Ta4NiC3 (P63/mmc)

The starting structure is that of Ta4AlC3 (P63/mmc), with Al replaced by Ni.

Method
VASP relaxed the atoms and the lattice in PBE, with PBE PAW potentials (C, Ni_pv, Ta_pv), a 520 eV cutoff, Gaussian smearing of 0.1 eV and 10×10×1 k-points along the computed cell's own vectors. The spins are collinear and spin–orbit coupling is left out, so no moment has an orbital part. An atom's moment is the part within a sphere round it, so the atoms' moments needn't add up to the cell's.

Computing times, on virtual CPUs of a shared Intel Xeon server
Method | k-points | Work | Runs | Total CPU time
PBE (VASP) | 10×10×1 | 1 cell of 16 atoms, relaxed | 4 | 31 min
A total includes any relaxation, mostly from another method's geometry, and further runs for band edges, spin states, other properties or references, whose cells and meshes can differ.

The PBE formation energy is against the pure elements, each relaxed by the same method, and has no fitted corrections. In a test on known compounds, such values lay typically 0.05 eV per atom from measured enthalpies, and over 0.18 in one case of ten. It doesn't show whether the crystal is stable against other compounds.

Structure
The crystal is hexagonal (P63/mmc). Its 16-atom cell in extended XYZ format, in Å:
16
Lattice="3.1311 0 0 -1.5656 2.7116 0 0 0 23.3528" pbc="T T T"
C 1.566 0.904 9.042
C 0 1.808 20.719
C 0 1.808 14.311
C 0 0 0
C 1.566 0.904 2.634
C 0 0 11.676
Ni 1.566 0.904 17.515
Ni 0 1.808 5.838
Ta 0 0 7.831
Ta 0 0 19.507
Ta 0 0 15.522
Ta 0 0 3.846
Ta 0 1.808 10.345
Ta 1.566 0.904 22.022
Ta 1.566 0.904 13.008
Ta 0 1.808 1.331

Spin moments in μB, in the same order of atoms:
PBE: 0.00 0.00 0.00 0.00 0.00 0.00 0.00 0.00 0.00 0.00 0.00 0.00 0.00 0.00 0.00 0.00

Results
Net spin moment of the 16-atom cell: PBE gives 0.00 μB
Formation energy: PBE gives −0.482 eV/atom
Volume: PBE gives 12.39 Å³ per atom

In PBE the state given has no atom with a moment of 0.1 μB or more, and no gap or one of under 0.1 eV. Its spins started with sizes of 1.5 μB on Ni. The crystal was first relaxed from a start with parallel spins, and one other pattern of signs was then tried at that geometry. That ended with much the same moments as the first. An order that wasn't tried may lie lower. The relaxation kept the symmetry of the atoms and their starting spins. Any distortions of under 0.02 Å were then averaged out.